Relaxed structures: BiF3

Biaxial strain was applied to BiF3 in the (001) plane. Positive strain is tensile. The atoms and the rest of the lattice relaxed, so that the only stress is the imposed one.

BiF3 (Pnma), -1% biaxial strain in the (001) plane, relaxed in PBEsol (VASP):
{"group": "Pnma", "cell": {"a": 6.687, "b": 7.1, "c": 4.455}, "sites": [["Bi", "4c", 0.1319, 0.75, 0.5629], ["F", "4c", 0.0179, 0.25, 0.9246], ["F", "8d", 0.1651, 0.0658, 0.3924]]}

BiF3 (Pnma), +1% biaxial strain in the (001) plane, relaxed in PBEsol (VASP):
{"group": "Pnma", "cell": {"a": 6.822, "b": 7.243, "c": 4.352}, "sites": [["Bi", "4c", 0.1251, 0.75, 0.5711], ["F", "4c", 0.0123, 0.25, 0.9316], ["F", "8d", 0.1608, 0.0686, 0.4005]]}

BiF3 (Pnma), +2% biaxial strain in the (001) plane, relaxed in PBEsol (VASP) (doubtful):
{"group": "Pnma", "cell": {"a": 6.889, "b": 7.315, "c": 4.324}, "sites": [["Bi", "4c", 0.1204, 0.75, 0.5729], ["F", "4c", 0.0105, 0.25, 0.9313], ["F", "8d", 0.1585, 0.0696, 0.4015]]}

BiF3 (Pnma), +2% biaxial strain in the (001) plane, other dimensions held, relaxed in PBEsol (VASP):
{"group": "Pnma", "cell": {"a": 6.889, "b": 7.315, "c": 4.393}, "sites": [["Bi", "4c", 0.1171, 0.75, 0.5731], ["F", "4c", 0.0099, 0.25, 0.9287], ["F", "8d", 0.158, 0.0688, 0.3968]]}
